Trigonal WV3S4Te4 from first principles

WV3S4Te4 was built from WMo3S4Te4 (P3m1; itself made from MoTe2 by substitution) by replacing Mo by V.

The geometry is from rVV10 (our DFT code, 420 eV cutoff) under symmetry constraints. Single-point runs followed with the hybrid HSE06 (our DFT code) and r2SCAN+rVV10 (VASP).

Computing times, on virtual CPUs of a shared Intel Xeon (Granite Rapids) server
Method | k-points | One run
rVV10 (our DFT code) | 12×12×1 | 3 min on 2 CPUs
r2SCAN+rVV10 (VASP) | 12×12×1 | not given
HSE06 (our DFT code) | 7×7×1 | 3.8 min on 8 CPUs
One run is the wall time to compute the 12-atom cell from scratch, at fixed geometry with those k-points, plus any analysis of its bands, orbitals and charges, which differs between methods.

The density of states is a broadened average over interpolated bands, and can be 20% or more from the value at the Fermi level itself. The formation energy's elemental references include the S8 molecule. Bulk WV3S4Te4 was computed with parallel spins. At its relaxed geometry under rVV10, the lower of two antiparallel starts ends within 15 meV per magnetic atom, so the true order is left open. The geometry comes from the rVV10 functional, which tends to make lattice constants too large, by up to about 3%.

Property | Method and value
Formation energy (eV/atom) | rVV10 gives −0.503
Spin moment per atom (μB) | rVV10 gives 0.23, HSE06 gives 0.28, r2SCAN+rVV10 gives 0.27
Volume per atom (Å³) | rVV10 gives 21.86
Density of states within 0.4 eV of E_F (states/eV per atom) | rVV10 gives 0.55, r2SCAN+rVV10 gives 0.32

It has no band gap in rVV10, and the states at the Fermi level are mainly V d. Local-orbital PBE in the program CP2K has no result, as it didn't converge within the allowed steps.

The crystal is trigonal (P3m1). Its primitive cell in extended XYZ format, in Å:
12
Lattice="1.6897 -2.9266 0 -3.3794 0 0 0 0 -26.518" pbc="T T T"
S 0 -1.951 -18.469
S 0 0 -24.382
S 0 0 -21.478
S 0 -1.951 -15.406
V 0 -1.951 -22.926
V 0 -1.951 -10.245
V 0 0 -2.924
Te 0 -1.951 -4.791
Te 0 0 -12.107
Te 0 0 -8.385
Te 0 -1.951 -1.058
W 0 0 -16.937